Relaxed structures: VFe

In VFe, every Fe atom was replaced by Cr, Mn or Ru. Each began in the structure of VFe, and the atoms and the lattice relaxed within its symmetry.

VFe (Pm-3m), spin-polarized, relaxed in PBE (ABINIT):
{"group": "Pm-3m", "cell": {"a": 2.887}, "sites": [["Fe", "1a", 0, 0, 0], ["V", "1b", 0.5, 0.5, 0.5]]}

VCr (Pm-3m), relaxed in PBE (ABINIT):
{"group": "Pm-3m", "cell": {"a": 2.918}, "sites": [["Cr", "1a", 0, 0, 0], ["V", "1b", 0.5, 0.5, 0.5]]}

VRu (Pm-3m), held on the lattice of VFe, relaxed in PBEsol (VASP):
{"group": "Pm-3m", "cell": {"a": 2.838}, "sites": [["Ru", "1a", 0, 0, 0], ["V", "1b", 0.5, 0.5, 0.5]]}

VRu (Pm-3m), held on the lattice of VFe, relaxed in PBE (ABINIT):
{"group": "Pm-3m", "cell": {"a": 2.887}, "sites": [["Ru", "1a", 0, 0, 0], ["V", "1b", 0.5, 0.5, 0.5]]}
